Relaxed structures from a DFT study of interstitial W in BN (P63/mmc)

They can include metastable forms and reference structures, such as a clean host or a free molecule. Learned potentials proposed many of the starting structures, and made any amorphous part.

A periodic cell (B48N48W, charge +4, net moment 2 μB), relaxed in r2SCAN+rVV10 with forces of up to 0.16 eV/Å left:
97
Lattice="3.7508 -6.4965 6.5286 -7.5016 0 6.5286 -5.001 -8.662 0" pbc="T T T"
W -0.377 -0.211 0.279
B -2.477 -7.209 1.567
N -2.504 -5.781 1.583
B -1.241 -5.065 1.6
N -3.724 -3.587 1.631
N -3.792 -7.964 1.682
B -3.73 -5.028 1.664
N -1.239 -3.614 1.687
B -2.476 -2.884 1.693
N -4.989 -5.741 1.796
B 0.01 -2.933 1.779
N -2.431 -1.403 1.794
B -3.676 -9.417 1.969
N -6.231 -7.934 1.969
B -4.987 -7.133 1.97
N 0.009 -1.432 1.969
B -6.286 -9.402 2.53
N -6.259 -9.381 4.274
B -7.526 -10.123 4.684
B -4.974 -10.111 4.666
B -6.248 -7.905 4.665
N -4.998 -11.531 4.775
N -3.752 -9.377 4.782
B -8.741 -7.938 4.842
B -3.74 -7.929 4.824
N -7.494 -7.22 4.788
N -4.999 -7.217 4.775
B -0.012 -5.766 4.806
N -1.245 -5.042 4.838
N 1.246 -5.033 4.764
B -1.245 -3.607 4.797
N -2.493 -2.877 4.799
B -3.748 -12.246 4.854
B -2.493 -10.095 4.916
N -8.746 -9.384 4.853
N -1.248 -9.377 4.932
B -1.255 -7.935 4.885
N -2.498 -7.212 4.862
N 0.003 -7.21 4.856
B -7.495 -5.767 4.859
B -4.993 -5.765 4.883
B -2.496 -5.767 4.875
N -6.244 -5.053 4.881
N -3.744 -5.048 4.907
B -6.235 -3.623 4.874
B -3.74 -3.612 4.902
N -4.995 -2.885 4.946
N -2.499 -11.542 4.969
B -4.97 -1.466 4.988
N -6.248 -12.269 8.139
B -7.499 -11.552 8.147
B -5.006 -11.541 8.14
N -7.498 -10.109 8.119
N -4.995 -10.103 8.095
B -6.247 -9.387 8.095
B -3.746 -9.38 8.116
N -8.762 -7.947 8.087
N -6.251 -7.944 8.083
N -3.741 -7.939 8.123
B -7.497 -7.224 8.079
B -4.998 -7.224 8.099
B -2.49 -7.214 8.13
N -7.502 -5.781 8.095
N -5.001 -5.78 8.14
B -6.25 -5.067 8.136
B -3.749 -5.059 8.143
N -3.741 -12.264 8.214
B -2.502 -11.521 8.241
N -2.485 -10.093 8.156
B -8.731 -9.389 8.174
B -1.236 -9.371 8.157
N -1.222 -7.928 8.151
B 0.01 -7.198 8.225
N -2.496 -5.776 8.155
N 0.008 -5.763 8.234
B -1.257 -5.043 8.165
N -6.249 -3.613 8.219
N -3.748 -3.617 8.179
B -4.986 -2.91 8.25
B -3.781 -13.68 8.313
N -9.979 -10.119 8.327
N -3.743 -9.397 11.296
B -3.727 -7.995 11.273
B -5.035 -5.726 11.281
N -6.246 -13.715 11.435
N -4.999 -11.549 11.411
B -5.005 -10.118 11.36
N -6.248 -9.384 11.406
B -6.295 -7.963 11.381
N -4.988 -7.21 11.412
B -7.466 -14.419 11.466
B -6.246 -12.261 11.458
N -7.501 -11.551 11.529
B -7.508 -10.103 11.466
N -8.764 -13.739 11.622
B -8.753 -12.234 11.578
N -2.522 -7.22 11.592

A periodic cell (B48N48W, charge +4, net moment 4 μB), relaxed in r2SCAN+rVV10 with forces of up to 0.19 eV/Å left:
97
Lattice="3.7508 -6.4965 6.5286 -7.5016 0 6.5286 -5.001 -8.662 0" pbc="T T T"
B -1.246 -5.054 1.624
B -2.471 -7.201 1.68
N -2.504 -5.775 1.661
B -3.745 -5.04 1.725
N -3.752 -3.608 1.696
N -1.25 -3.607 1.658
B -2.507 -2.899 1.723
B -0.001 -2.92 1.67
N -6.236 -7.95 1.766
N -3.766 -7.949 1.769
N -5.003 -5.756 1.821
N -2.518 -1.452 1.82
N 0.001 -1.426 1.764
B -3.698 -9.414 1.929
B -5.002 -7.159 1.934
B -1.301 -0.752 1.933
N 1.23 -5.04 4.712
B -3.76 -12.256 4.832
B -8.737 -7.94 4.817
B -0.02 -5.774 4.82
B -6.244 -3.622 4.816
N -2.502 -11.55 4.89
N -5.005 -11.546 4.887
B -7.501 -10.109 4.914
B -5.004 -10.105 4.931
B -2.5 -10.101 4.935
N -8.755 -9.382 4.874
N -6.253 -9.381 4.91
N -3.753 -9.384 4.927
N -1.25 -9.384 4.941
B -6.251 -7.937 4.92
B -3.749 -7.939 4.945
B -1.256 -7.943 4.922
N -7.499 -7.217 4.863
N -4.999 -7.22 4.918
N -2.5 -7.217 4.928
N 0 -7.217 4.873
B -7.499 -5.773 4.853
B -5.002 -5.775 4.916
B -2.506 -5.773 4.919
N -6.249 -5.054 4.871
N -3.754 -5.052 4.924
N -1.255 -5.052 4.885
B -3.75 -3.612 4.913
B -1.255 -3.608 4.898
N -5.004 -2.884 4.875
N -2.504 -2.886 4.921
B -4.975 -1.459 4.85
W 3.75 -6.496 6.527
N -6.25 -12.271 8.133
B -5.003 -11.545 8.142
N -5 -10.105 8.13
B -6.247 -9.382 8.134
B -3.752 -9.382 8.139
N -6.252 -7.938 8.125
N -3.752 -7.937 8.136
B -7.498 -7.213 8.13
B -5.003 -7.218 8.109
B -2.502 -7.219 8.135
N -7.502 -5.773 8.112
N -5.001 -5.773 8.127
N -2.5 -5.774 8.145
B -6.253 -5.055 8.119
B -3.75 -5.052 8.123
B -1.251 -5.048 8.141
B -3.778 -13.697 8.204
N -3.748 -12.272 8.18
B -7.498 -11.548 8.155
B -2.509 -11.534 8.238
N -7.497 -10.104 8.168
N -2.504 -10.102 8.183
B -8.733 -9.383 8.232
B -1.253 -9.384 8.202
N -8.754 -7.94 8.179
N -1.255 -7.94 8.192
B -0.017 -7.218 8.238
N 0.003 -5.776 8.181
N -6.251 -3.605 8.164
N -3.747 -3.611 8.166
B -4.992 -2.901 8.221
N -9.983 -10.116 8.34
B -7.451 -14.404 11.122
B -3.751 -7.998 11.12
B -5.055 -5.742 11.124
N -6.235 -13.704 11.234
N -3.75 -9.401 11.233
N -8.753 -13.731 11.29
B -6.246 -12.257 11.331
B -5.009 -10.116 11.329
N -4.986 -7.207 11.284
N -2.517 -7.206 11.289
B -8.753 -12.237 11.383
N -7.503 -11.55 11.396
N -5 -11.548 11.358
B -7.506 -10.103 11.429
N -6.25 -9.381 11.392
B -6.281 -7.955 11.373

A periodic cell (B48N48W, charge +2, net moment 2 μB), relaxed in r2SCAN+rVV10 with forces of up to 0.16 eV/Å left:
97
Lattice="3.7508 -6.4965 6.5286 -7.5016 0 6.5286 -5.001 -8.662 0" pbc="T T T"
W -0.003 -0.004 0.005
B -1.246 -5.058 1.631
B -2.475 -7.21 1.687
N -2.501 -5.781 1.663
B -3.744 -5.045 1.717
N -3.754 -3.613 1.68
N -1.248 -3.61 1.654
B -2.509 -2.899 1.7
B 0.002 -2.916 1.684
N -3.761 -7.952 1.767
N -6.237 -7.945 1.786
N -5 -5.756 1.803
N -2.528 -1.461 1.763
N 0.009 -1.433 1.774
B -1.297 -0.75 1.806
B -3.701 -9.418 1.907
B -5.006 -7.169 1.897
N 1.229 -5.041 4.735
B -3.763 -12.258 4.843
B -0.019 -5.772 4.837
B -6.245 -3.622 4.835
N -5.005 -11.545 4.903
N -2.504 -11.549 4.895
B -7.499 -10.107 4.934
B -5.005 -10.103 4.946
B -2.503 -10.099 4.939
N -8.755 -9.381 4.903
N -6.253 -9.381 4.943
N -3.752 -9.383 4.938
N -1.251 -9.383 4.946
B -8.738 -7.935 4.86
B -6.249 -7.939 4.941
B -1.257 -7.94 4.93
N -7.496 -7.216 4.897
N -4.999 -7.218 4.939
N -2.501 -7.217 4.934
N -0.001 -7.217 4.885
B -7.499 -5.774 4.883
B -4.999 -5.775 4.932
B -2.504 -5.773 4.931
N -6.249 -5.054 4.895
N -3.752 -5.053 4.936
N -1.255 -5.051 4.899
B -3.747 -3.613 4.923
B -1.255 -3.607 4.913
N -5.002 -2.887 4.882
N -2.503 -2.885 4.935
B -4.976 -1.459 4.856
B -3.75 -7.939 4.955
N -6.25 -12.276 8.137
B -5.006 -11.548 8.149
N -5.002 -10.109 8.137
B -6.248 -9.386 8.143
B -3.754 -9.386 8.14
N -6.252 -7.942 8.139
N -3.752 -7.943 8.133
B -7.496 -7.22 8.144
B -5.002 -7.223 8.118
B -2.504 -7.219 8.132
N -7.503 -5.777 8.13
N -5.003 -5.779 8.134
N -2.501 -5.777 8.129
B -6.251 -5.06 8.136
B -3.75 -5.058 8.127
B -1.252 -5.054 8.138
B -3.773 -13.702 8.218
N -3.75 -12.274 8.191
B -7.497 -11.553 8.16
B -2.508 -11.539 8.238
N -7.497 -10.11 8.175
N -2.504 -10.107 8.178
B -8.733 -9.388 8.239
B -1.255 -9.386 8.191
N -8.752 -7.944 8.19
N -1.258 -7.944 8.176
B -0.016 -7.223 8.214
N 0.005 -5.778 8.171
N -6.251 -3.611 8.181
N -3.747 -3.616 8.171
B -4.99 -2.905 8.232
N -9.979 -10.122 8.341
B -3.748 -7.989 11.178
B -5.048 -5.744 11.17
B -7.459 -14.413 11.269
N -8.761 -13.723 11.304
N -6.229 -13.701 11.312
N -3.751 -9.402 11.271
N -4.995 -7.21 11.309
N -2.512 -7.219 11.29
B -6.243 -12.263 11.376
B -8.756 -12.24 11.393
N -7.503 -11.551 11.423
N -4.999 -11.546 11.395
B -7.508 -10.103 11.445
B -5.006 -10.114 11.359
N -6.252 -9.383 11.413
B -6.28 -7.953 11.389

A periodic cell (B48N48W), relaxed in r2SCAN+rVV10 with forces of up to 0.21 eV/Å left:
97
Lattice="3.7508 -6.4965 6.5286 -7.5016 0 6.5286 -5.001 -8.662 0" pbc="T T T"
B -1.251 -5.052 1.62
N -1.252 -3.607 1.649
B -2.493 -7.213 1.683
N -2.503 -5.774 1.65
B -3.755 -5.043 1.691
N -3.755 -3.606 1.668
B -2.51 -2.887 1.692
B 0.001 -2.896 1.678
B -3.719 -9.401 1.781
N -6.249 -7.94 1.828
N -3.753 -7.941 1.828
B -5.001 -7.182 1.783
N -5.003 -5.742 1.762
N -2.528 -1.456 1.765
N 0 -1.442 1.829
B -1.28 -0.738 1.785
B -0.012 -5.765 4.842
N 1.22 -5.034 4.762
B -6.253 -3.62 4.844
B -4.995 -1.447 4.847
B -3.763 -12.265 4.855
N -5.009 -11.542 4.906
N -2.503 -11.55 4.895
B -7.504 -10.104 4.931
B -5.005 -10.102 4.946
B -2.502 -10.105 4.935
N -8.755 -9.381 4.895
N -1.25 -9.382 4.936
B -8.744 -7.934 4.853
B -6.249 -7.939 4.938
B -3.75 -7.941 4.95
B -1.251 -7.938 4.92
N -7.494 -7.218 4.894
N -4.998 -7.22 4.949
N -2.5 -7.217 4.927
N 0 -7.214 4.878
B -7.499 -5.776 4.879
B -5.001 -5.778 4.924
B -2.506 -5.772 4.916
N -6.249 -5.059 4.893
N -3.755 -5.051 4.922
N -1.261 -5.048 4.889
B -3.754 -3.608 4.914
B -1.256 -3.605 4.908
N -5.005 -2.885 4.88
N -2.506 -2.884 4.931
N -6.253 -9.381 4.956
N -3.751 -9.383 4.958
W -7.501 -0.008 6.525
N -6.247 -12.272 8.125
B -7.496 -11.551 8.145
B -4.999 -11.548 8.141
N -4.999 -10.105 8.132
B -6.247 -9.384 8.138
B -3.752 -9.378 8.131
N -6.253 -7.939 8.127
N -3.755 -7.936 8.105
B -7.503 -7.218 8.133
B -5.003 -7.215 8.105
B -2.504 -7.217 8.118
N -7.503 -5.774 8.118
N -5.002 -5.772 8.096
N -2.498 -5.775 8.1
B -6.251 -5.051 8.118
B -3.747 -5.055 8.108
B -1.248 -5.053 8.125
N -3.744 -3.615 8.147
B -3.758 -13.709 8.208
N -3.748 -12.27 8.174
B -2.5 -11.536 8.209
N -7.492 -10.108 8.164
N -2.504 -10.096 8.16
B -8.741 -9.392 8.208
B -1.254 -9.38 8.176
N -8.754 -7.943 8.174
N -1.259 -7.939 8.162
B -0.009 -7.223 8.205
N 0.003 -5.776 8.163
N -6.25 -3.606 8.157
B -4.989 -2.892 8.196
N -9.973 -10.123 8.287
N -8.753 -13.716 11.225
N -4.999 -7.216 11.222
N -2.503 -7.216 11.226
B -7.472 -14.418 11.272
N -6.224 -13.7 11.294
N -3.751 -9.414 11.289
B -3.751 -7.975 11.267
B -5.034 -5.755 11.269
B -8.754 -12.261 11.375
B -6.243 -12.269 11.363
N -7.501 -11.55 11.406
N -4.998 -11.551 11.386
B -7.502 -10.105 11.433
B -4.999 -10.113 11.361
N -6.25 -9.382 11.401
B -6.26 -7.943 11.367

A periodic cell (B48N48W, charge -2, net moment 2 μB), relaxed in r2SCAN+rVV10 with forces of up to 0.28 eV/Å left:
97
Lattice="3.7508 -6.4965 6.5286 -7.5016 0 6.5286 -5.001 -8.662 0" pbc="T T T"
B -3.732 -9.386 1.746
B -1.261 -5.058 1.66
N -3.753 -3.601 1.68
N -1.25 -3.614 1.666
B -2.503 -2.883 1.661
B 0.002 -2.881 1.707
N -2.52 -1.456 1.663
B -1.26 -0.714 1.691
B -2.516 -7.23 1.779
N -2.509 -5.776 1.754
B -3.76 -5.036 1.824
B -5.004 -7.166 1.917
N 0.002 -1.45 1.857
N -6.266 -7.943 2.038
N -5.004 -5.702 2.022
N -3.74 -7.946 2.058
N 1.21 -5.04 4.725
B -5.006 -1.444 4.691
N -8.752 -9.378 4.806
B -8.744 -7.927 4.805
N -0.005 -7.219 4.809
B -0.011 -5.765 4.809
N -5.001 -2.889 4.823
B -3.765 -12.279 4.857
N -2.509 -11.562 4.929
N -5.011 -11.542 4.923
B -7.508 -10.094 4.898
N -1.253 -9.389 4.93
B -1.248 -7.943 4.907
N -7.492 -7.212 4.928
B -7.498 -5.771 4.926
B -2.505 -5.772 4.944
N -1.264 -5.046 4.893
B -6.254 -3.609 4.851
B -3.755 -3.603 4.907
B -1.257 -3.602 4.91
N -2.506 -2.879 4.913
B -5.005 -10.101 4.954
B -2.502 -10.122 4.955
N -6.254 -9.378 4.968
N -3.75 -9.387 4.987
B -6.247 -7.935 4.957
B -3.749 -7.943 4.978
N -4.996 -7.214 5.007
N -2.5 -7.217 4.964
B -5 -5.772 4.974
N -6.248 -5.05 4.959
N -3.752 -5.047 4.966
W -1.199 -14.757 6.596
N -6.243 -12.283 8.113
B -7.495 -11.566 8.126
N -7.493 -10.122 8.134
N -4.999 -10.114 8.122
B -6.25 -9.395 8.106
B -3.753 -9.383 8.116
N -6.26 -7.952 8.077
N -3.759 -7.943 8.063
N -1.255 -7.944 8.086
B -7.514 -7.231 8.118
B -5.01 -7.225 8.082
B -2.503 -7.227 8.084
B 0 -7.23 8.135
N -7.509 -5.785 8.126
N -5.004 -5.782 8.074
N -2.498 -5.784 8.063
N 0.005 -5.783 8.144
B -6.256 -5.059 8.125
B -3.748 -5.066 8.095
B -1.242 -5.066 8.108
N -3.743 -3.626 8.125
B -4.99 -11.561 8.163
N -9.974 -10.131 8.249
N -2.507 -10.094 8.183
B -8.748 -9.403 8.188
B -1.251 -9.382 8.155
N -8.758 -7.954 8.179
N -6.25 -3.618 8.171
B -4.993 -2.897 8.185
B -3.739 -13.726 8.295
N -3.745 -12.271 8.274
B -2.494 -11.531 8.342
N -5.024 -7.251 11.02
N -2.486 -7.251 10.992
N -8.755 -13.73 11.134
N -6.217 -13.7 11.226
B -6.254 -7.953 11.216
B -3.753 -7.947 11.163
B -7.476 -14.457 11.261
B -6.242 -12.277 11.349
N -6.258 -9.397 11.333
N -3.75 -9.397 11.294
B -5.032 -5.797 11.303
B -8.755 -12.309 11.437
N -7.5 -11.563 11.416
N -4.994 -11.547 11.408
B -7.506 -10.124 11.416
B -4.998 -10.107 11.354

A periodic cell (B48N48W, charge -1, net moment 1 μB), relaxed in r2SCAN+rVV10 with forces of up to 0.27 eV/Å left:
97
Lattice="3.7508 -6.4965 6.5286 -7.5016 0 6.5286 -5.001 -8.662 0" pbc="T T T"
B -3.728 -9.331 1.72
B -4.945 -7.224 1.742
N -4.995 -5.761 1.727
B -3.753 -5.051 1.729
B -1.254 -5.045 1.673
N -3.76 -3.608 1.683
N -1.254 -3.598 1.66
B -2.514 -2.886 1.72
B -0.004 -2.873 1.657
N -6.239 -7.945 1.817
N -2.494 -5.764 1.771
N -2.535 -1.457 1.806
N -0.002 -1.429 1.822
B -1.282 -0.738 1.814
B -2.489 -7.211 1.91
N -3.701 -7.912 2.151
N 1.212 -5.028 4.695
B -3.763 -12.263 4.818
B -0.013 -5.763 4.819
B -6.253 -3.619 4.806
N -5.008 -11.536 4.891
N -2.501 -11.549 4.877
B -7.505 -10.095 4.943
B -4.998 -10.096 4.939
B -2.497 -10.104 4.936
N -8.76 -9.378 4.922
N -1.243 -9.382 4.949
B -8.744 -7.929 4.887
B -6.24 -7.934 4.938
B -3.737 -7.938 4.941
B -1.242 -7.935 4.945
N -7.489 -7.216 4.906
N 0.005 -7.21 4.868
B -7.494 -5.776 4.878
B -4.994 -5.779 4.929
N -6.242 -5.059 4.882
N -3.75 -5.045 4.939
N -1.258 -5.04 4.904
B -3.754 -3.603 4.92
B -1.255 -3.599 4.91
N -5.005 -2.882 4.867
N -2.506 -2.876 4.939
B -5.009 -1.44 4.855
N -6.251 -9.377 4.957
N -3.744 -9.383 4.964
N -4.99 -7.219 4.962
N -2.487 -7.211 4.991
B -2.5 -5.77 4.953
N -6.25 -12.278 8.112
N -3.746 -12.279 8.133
B -7.502 -11.552 8.13
B -4.997 -11.558 8.11
N -5.001 -10.114 8.098
N -2.506 -10.109 8.126
B -6.249 -9.384 8.116
B -3.753 -9.387 8.094
N -6.252 -7.94 8.095
N -3.755 -7.944 8.07
B -5.004 -7.218 8.07
B -2.508 -7.219 8.105
N -7.503 -5.769 8.145
N -5.01 -5.772 8.064
N -2.504 -5.775 8.095
B -3.757 -5.054 8.094
B -1.249 -5.06 8.12
B -6.256 -5.042 8.101
N -6.256 -3.597 8.121
N -3.751 -3.611 8.127
B -3.743 -13.723 8.185
B -2.488 -11.555 8.17
N -9.98 -10.108 8.243
N -7.493 -10.109 8.158
B -8.745 -9.384 8.231
B -1.259 -9.387 8.165
N -1.264 -7.943 8.159
B -7.502 -7.216 8.168
B -0.014 -7.226 8.221
N 0.003 -5.78 8.159
B -4.998 -2.873 8.159
N -8.739 -7.938 8.28
N -5.015 -7.225 11.057
N -8.766 -13.726 11.223
N -3.749 -9.422 11.207
B -3.761 -7.975 11.186
N -2.516 -7.219 11.221
B -5.043 -5.765 11.195
B -4.997 -10.117 11.315
B -6.253 -7.941 11.3
B -7.478 -14.419 11.409
N -6.221 -13.698 11.363
B -8.758 -12.276 11.383
B -6.243 -12.272 11.394
N -7.506 -11.557 11.426
N -4.994 -11.554 11.385
B -7.497 -10.109 11.437
N -6.248 -9.388 11.366
W -3.845 -6.572 13.008

A periodic cell (B48N48W, charge +3, net moment 3 μB), relaxed in r2SCAN+rVV10 with forces of up to 0.16 eV/Å left:
97
Lattice="3.7508 -6.4965 6.5286 -7.5016 0 6.5286 -5.001 -8.662 0" pbc="T T T"
W -4.996 -8.659 0.011
B -1.242 -5.055 1.648
B -2.465 -7.2 1.7
N -2.501 -5.774 1.683
B -3.74 -5.038 1.742
N -3.748 -3.606 1.707
N -1.247 -3.605 1.678
B -2.504 -2.899 1.737
B 0.007 -2.924 1.689
N -6.232 -7.948 1.771
N -3.761 -7.949 1.781
N -4.999 -5.756 1.829
N -2.51 -1.449 1.824
N 0.007 -1.428 1.774
B -3.69 -9.415 1.943
B -4.997 -7.158 1.946
B -1.294 -0.751 1.944
N 1.232 -5.04 4.735
B -3.762 -12.253 4.847
B -8.735 -7.94 4.827
B -0.022 -5.771 4.841
B -6.244 -3.624 4.832
N -2.5 -11.552 4.899
N -5.004 -11.545 4.899
B -7.499 -10.11 4.929
B -5.001 -10.104 4.939
B -2.501 -10.1 4.938
N -8.756 -9.382 4.89
N -6.252 -9.383 4.916
N -3.75 -9.383 4.923
N -1.249 -9.385 4.947
B -6.249 -7.94 4.926
B -3.749 -7.938 4.948
B -1.258 -7.942 4.934
N -7.499 -7.218 4.87
N -5 -7.219 4.917
N -2.5 -7.217 4.935
N -0.001 -7.214 4.891
B -7.499 -5.775 4.861
B -4.999 -5.774 4.926
B -2.506 -5.773 4.935
N -6.251 -5.054 4.883
N -3.754 -5.051 4.94
N -1.256 -5.051 4.905
B -3.747 -3.612 4.932
B -1.255 -3.608 4.918
N -5.006 -2.884 4.894
N -2.503 -2.886 4.939
B -4.973 -1.461 4.865
N -6.244 -12.272 8.127
B -5.002 -11.543 8.137
N -4.997 -10.105 8.128
B -6.245 -9.382 8.136
B -3.752 -9.381 8.141
N -6.25 -7.938 8.137
N -3.751 -7.937 8.146
B -7.492 -7.216 8.146
B -5.002 -7.216 8.121
B -2.501 -7.218 8.138
N -7.501 -5.773 8.135
N -4.998 -5.771 8.145
N -2.494 -5.775 8.147
B -6.249 -5.058 8.137
B -3.745 -5.054 8.128
B -1.248 -5.048 8.135
B -3.777 -13.695 8.206
N -3.743 -12.272 8.179
B -7.492 -11.55 8.151
B -2.506 -11.531 8.243
N -7.494 -10.107 8.168
N -2.499 -10.101 8.187
B -8.725 -9.384 8.238
B -1.251 -9.381 8.207
N -8.751 -7.941 8.193
N -1.25 -7.938 8.192
B -0.013 -7.219 8.237
N 0.009 -5.778 8.175
N -6.245 -3.606 8.18
N -3.743 -3.612 8.169
B -4.984 -2.903 8.23
N -9.978 -10.116 8.347
B -7.451 -14.406 11.134
B -3.752 -7.999 11.137
B -5.057 -5.743 11.143
N -6.236 -13.705 11.245
N -8.753 -13.733 11.307
B -6.246 -12.257 11.338
B -5.012 -10.118 11.34
N -3.753 -9.401 11.251
N -4.987 -7.208 11.306
N -2.518 -7.208 11.306
B -8.753 -12.237 11.393
N -7.503 -11.551 11.404
N -5.001 -11.549 11.368
B -7.507 -10.101 11.437
N -6.25 -9.379 11.404
B -6.286 -7.953 11.387

A periodic cell (B100N100W, charge +2, net moment 2 μB), relaxed in r2SCAN+rVV10:
201
Lattice="12.5026 0 0 6.2513 10.8276 0 0 0 13.0573" pbc="T T T"
W 0 -0.001 0
N 6.253 0.721 1.631
B 5.009 1.446 1.637
B 7.498 1.445 1.637
N 5.003 2.885 1.618
N 7.503 2.885 1.62
B 3.76 3.61 1.637
B 6.253 3.607 1.618
B 8.746 3.61 1.642
N 3.754 5.05 1.63
N 6.253 5.051 1.619
N 8.752 5.05 1.635
B 5.003 5.767 1.635
B 7.502 5.765 1.642
B 15.006 5.771 1.648
B 12.504 10.106 1.649
N 3.752 0.72 1.666
N 8.755 0.719 1.659
B 2.529 1.457 1.688
B 9.977 1.458 1.696
N 2.502 2.885 1.664
N 10.004 2.886 1.673
B 11.247 3.622 1.723
B 13.762 3.622 1.716
N 11.252 5.053 1.664
N 13.755 5.053 1.661
B 10.001 5.771 1.653
B 12.504 5.775 1.666
N 5.003 7.218 1.656
N 7.504 7.216 1.673
N 10.005 7.214 1.665
N 12.503 7.216 1.652
N 15.001 7.212 1.655
B 6.254 7.907 1.693
B 8.763 7.924 1.724
B 11.256 7.937 1.667
B 13.751 7.936 1.661
B 16.243 7.927 1.698
N 11.256 9.382 1.662
N 13.749 9.381 1.656
B 10.02 10.103 1.719
B 14.989 10.099 1.7
N 1.241 0.713 1.754
N 11.267 0.72 1.77
N 12.505 2.907 1.806
N 6.26 9.393 1.765
N 8.772 9.372 1.809
N 16.231 9.368 1.763
B 17.46 10.078 1.799
B 12.5 1.494 1.897
B 7.547 10.074 1.898
B 1.253 0.723 4.934
B 3.753 0.721 4.92
B 6.252 0.721 4.909
B 8.75 0.721 4.917
B 11.25 0.722 4.933
N 2.501 1.443 4.914
N 5.001 1.443 4.905
N 7.502 1.443 4.903
N 10.003 1.443 4.913
N 12.503 1.443 4.918
B 2.502 2.889 4.919
B 5.002 2.887 4.905
B 7.501 2.887 4.905
B 10.002 2.889 4.919
B 12.503 2.891 4.929
N 3.751 3.609 4.904
N 6.252 3.609 4.897
N 8.752 3.609 4.905
N 11.253 3.609 4.92
N 13.753 3.609 4.92
B 3.751 5.053 4.909
B 6.252 5.052 4.905
B 8.753 5.053 4.911
B 11.253 5.054 4.919
B 13.753 5.054 4.918
N 5.001 5.774 4.903
N 7.502 5.774 4.905
N 10.003 5.774 4.911
N 12.503 5.774 4.913
N 15.003 5.774 4.909
B 5 7.216 4.916
B 7.503 7.216 4.919
B 10.004 7.217 4.92
B 12.503 7.218 4.915
B 15.002 7.217 4.915
N 6.252 7.94 4.912
N 8.752 7.939 4.92
N 11.253 7.94 4.913
N 13.753 7.94 4.91
N 16.253 7.939 4.915
B 6.251 9.382 4.932
B 8.756 9.381 4.929
B 11.254 9.383 4.919
B 13.752 9.383 4.915
B 16.25 9.382 4.925
N 7.502 10.105 4.917
N 10.003 10.105 4.92
N 12.503 10.105 4.909
N 15.003 10.105 4.916
N 17.504 10.105 4.923
N 1.25 0.723 8.136
N 3.751 0.723 8.143
N 6.251 0.723 8.149
N 8.751 0.722 8.138
N 11.252 0.722 8.142
B 2.504 1.446 8.134
B 5.002 1.445 8.143
B 7.5 1.445 8.14
B 9.998 1.446 8.13
B 12.503 1.446 8.126
N 2.501 2.888 8.143
N 5.001 2.888 8.148
N 7.501 2.888 8.145
N 10.002 2.888 8.138
N 12.503 2.887 8.146
B 3.752 3.61 8.143
B 6.251 3.61 8.144
B 8.75 3.61 8.139
B 11.251 3.611 8.14
B 13.754 3.611 8.142
N 3.751 5.053 8.15
N 6.251 5.053 8.146
N 8.751 5.053 8.147
B 5.001 5.773 8.14
B 7.501 5.773 8.139
B 10.001 5.775 8.147
B 15.003 5.775 8.149
N 5.001 7.218 8.138
N 7.502 7.218 8.138
B 6.251 7.936 8.129
B 8.752 7.939 8.139
B 16.252 7.938 8.139
N 6.251 9.384 8.141
N 8.751 9.385 8.146
N 16.253 9.384 8.145
B 7.504 10.106 8.126
B 10.004 10.107 8.142
B 12.502 10.107 8.149
B 15.001 10.106 8.139
B 17.501 10.105 8.125
N 11.252 5.053 8.154
N 13.753 5.053 8.155
B 12.502 5.776 8.154
N 10.002 7.219 8.154
N 12.502 7.219 8.161
N 15.003 7.219 8.154
B 11.252 7.941 8.153
B 13.752 7.94 8.153
N 11.252 9.385 8.155
N 13.753 9.385 8.154
B 11.208 0.753 11.161
B 6.254 9.334 11.162
B 1.294 0.749 11.26
B 8.735 0.725 11.34
N 12.494 1.435 11.294
N 2.523 1.46 11.295
N 9.983 1.455 11.25
B 9.992 2.903 11.335
B 4.992 7.206 11.342
B 7.507 7.206 11.336
N 6.249 7.921 11.253
N 7.488 10.107 11.289
N 17.513 10.114 11.305
B 3.765 0.729 11.359
B 6.251 0.722 11.41
N 5.005 1.447 11.403
N 7.499 1.446 11.397
B 2.511 2.901 11.361
B 5.004 2.891 11.398
B 7.499 2.891 11.392
B 12.501 2.921 11.366
N 3.753 3.615 11.404
N 6.252 3.612 11.407
N 8.75 3.614 11.394
N 11.25 3.611 11.387
N 13.752 3.61 11.403
B 3.748 5.056 11.411
B 6.251 5.052 11.393
B 8.753 5.056 11.406
B 11.252 5.063 11.417
B 13.751 5.061 11.424
N 4.999 5.775 11.398
N 7.502 5.774 11.395
N 10.002 5.777 11.424
N 12.501 5.777 11.44
N 15.001 5.777 11.428
B 10.008 7.217 11.416
B 12.501 7.221 11.44
B 14.995 7.217 11.422
N 8.75 7.941 11.385
N 11.251 7.942 11.439
N 13.751 7.942 11.441
N 16.253 7.942 11.395
B 8.778 9.37 11.362
B 11.256 9.383 11.422
B 13.745 9.382 11.421
B 16.225 9.37 11.371
N 9.999 10.109 11.4
N 12.501 10.107 11.427
N 15.002 10.108 11.393
